Relaxed structures: GaInAsSb

One point defect at a time was put into GaInAsSb: In vacancy; As vacancy; Ga interstitial. The perfect cell has 28 atoms. Its lattice was held, and the atoms relaxed.

A neutral In vacancy in GaInAsSb (R3m), 28-atom cell, spin-polarized, relaxed in PBE (VASP):
{"group": "R3", "cell": {"a": 11.608, "c": 21.468}, "sites": [["As", "3a", 0, 0, 0.2633], ["As", "9b", 0.0468, 0.2379, 0.9299], ["As", "9b", 0.1624, 0.7077, 0.2678], ["Ga", "3a", 0, 0, 0.1483], ["Ga", "9b", 0.0461, 0.2385, 0.8135], ["Ga", "9b", 0.1435, 0.7135, 0.1535], ["In", "9b", 0.0581, 0.2464, 0.3017], ["In", "9b", 0.1349, 0.7143, 0.6356], ["Sb", "3a", 0, 0, 0.7694], ["Sb", "9b", 0.0462, 0.235, 0.4372], ["Sb", "9b", 0.1411, 0.7125, 0.771]]}

A neutral As vacancy in GaInAsSb (R3m), 28-atom cell, spin-polarized, relaxed in PBE (VASP):
27
Lattice="-2.1938 6.3328 -7.1561 4.3875 5.0663 7.1561 6.5813 -1.2666 -7.1561" pbc="T T T"
As 4.36 2.437 -9.808
As 2.224 6.43 -9.751
As 6.474 6.404 -9.812
Ga 4.412 2.548 -7.327
Ga 2.201 6.316 -7.263
Ga 6.551 6.298 -7.332
Sb -0.018 5.07 -6.376
Sb 6.578 1.304 -6.339
Sb 4.397 5.044 -6.331
Sb 6.618 8.824 -6.332
In -0.007 5.071 -3.497
In 2.118 1.275 -3.406
In 6.549 1.703 -3.421
In 4.787 4.849 -3.417
In 8.38 4.864 -3.426
In 2.203 8.821 -3.411
In 6.588 8.915 -3.41
As 2.296 3.852 -2.655
As 4.429 7.503 -2.599
Ga 2.153 3.831 -0.176
Ga 4.346 7.593 -0.11
Ga 6.568 3.805 0.315
Sb 4.31 2.514 0.823
Sb 2.142 6.329 0.816
Sb 6.579 6.405 0.827
As 4.251 5.067 4.557
Ga 4.374 5.1 7.045

A neutral Ga interstitial in GaInAsSb (R3m), 28-atom cell, relaxed in PBE (VASP):
{"group": "R3", "cell": {"a": 11.608, "c": 21.468}, "sites": [["As", "3a", 0, 0, 0.1245], ["As", "9b", 0.0477, 0.2356, 0.7879], ["As", "9b", 0.1543, 0.7248, 0.1182], ["Ga", "3a", 0, 0, 0.0099], ["Ga", "3a", 0, 0, 0.8791], ["Ga", "9b", 0.0459, 0.2362, 0.6722], ["Ga", "9b", 0.1467, 0.716, 0.0028], ["In", "3a", 0, 0, 0.4971], ["In", "9b", 0.0432, 0.2376, 0.1631], ["In", "9b", 0.1298, 0.7185, 0.4931], ["Sb", "3a", 0, 0, 0.6297], ["Sb", "9b", 0.0498, 0.24, 0.2955], ["Sb", "9b", 0.1401, 0.7153, 0.6295]]}
